Crystal record: HfNi4S4 (I-42m)

This crystal was built from TiNi4S4 (I-42m) by replacing Ti by Hf.

How was it computed?
Our DFT code relaxed the cell in r2SCAN, with our DFT code's soft PAW datasets, plane waves to 500 eV, Gaussian smearing of 0.1 eV. A copy was also relaxed with the hybrid HSE06 (our DFT code) and PBEsol (our DFT code).

Computing times, on virtual CPUs of a shared AMD EPYC server
Method | k-points | One run
r2SCAN (our DFT code) | 8×8×8 | 88 s on 1 CPU
PBEsol (our DFT code) | 8×8×8 | 56 s on 1 CPU
MS1 (VASP) | 8×8×8 | not given
r2SCAN (our DFT code, second run) | 8×8×8 | 70 s on 1 CPU
HSE06 (our DFT code) | 8×8×8 | 92 s on 12 CPUs
HSE12 (our DFT code) | 8×8×8 | 2.6 min on 12 CPUs
PBEsol+DMFT (w2dynamics) | 8×8×8 | not given
One run is the wall time to compute the 9-atom cell from scratch, at fixed geometry with those k-points, plus any analysis of its bands, orbitals and charges, which differs between methods. DMFT's k-points and times are for primitive cells, which can have fewer atoms, and one run covers its bands and all the iterations of its loop.

The properties listed below are for a state with no moment on Ni. The formation energy's elemental references include the S8 molecule. HSE06 tends to make a metal's bands too wide and its moments too large, so a GGA is often nearer to measurement. The density of states is a broadened average over interpolated bands, and can be 20% or more from the value at the Fermi level itself.

Where are the atoms?
The crystal is tetragonal (I-42m). Its primitive cell in POSCAR format:
HfNi4S4
1.0
-2.6643 2.6643 5.2073
2.6643 -2.6643 5.2073
2.6643 2.6643 -5.2073
S Hf Ni
4 1 4
Direct
0.1312 0.6083 0
0.3917 0.3917 0.5229
0.6083 0.1312 0
0.8688 0.8688 0.4771
0 0 0
0 0.5 0.5
0.5 0 0.5
0.2551 0.2551 0
0.7449 0.7449 0

What does the calculation predict?
Formation energy (eV/atom): r2SCAN gives −0.573, HSE06 gives −0.467, PBEsol gives −0.550
Volume per atom (Å³): r2SCAN gives 16.43, HSE06 gives 16.43, PBEsol gives 16.03
Bulk modulus (GPa): r2SCAN gives 110, PBEsol gives 118
Density of states at E_F (states/eV per atom): r2SCAN gives 0.84, HSE06 gives 0.57, PBEsol gives 0.81
Shear modulus (GPa): r2SCAN gives 29, PBEsol gives 30

It has no band gap in r2SCAN, and the states at the Fermi level are mainly Ni d and S p. It has none in HSE06 or HSE12 either. Dynamical mean-field theory (PBEsol+DMFT in w2dynamics; U = 8.5 eV and J = 0.93 eV on Ni d; a static U of 3 eV on S p) describes the paramagnet at 600 K. Such results depend on U and J, and some true Mott insulators stay metals. The paramagnet is a Fermi liquid. It has a mass enhancement of 2.8 and no large unscreened d moment.

What is known of its stability?
At 0 K, PBEsol finds no imaginary vibration at the zone centre, though the machine-learned potential SevenNet-l3i5 finds a vibration that is very soft or unstable.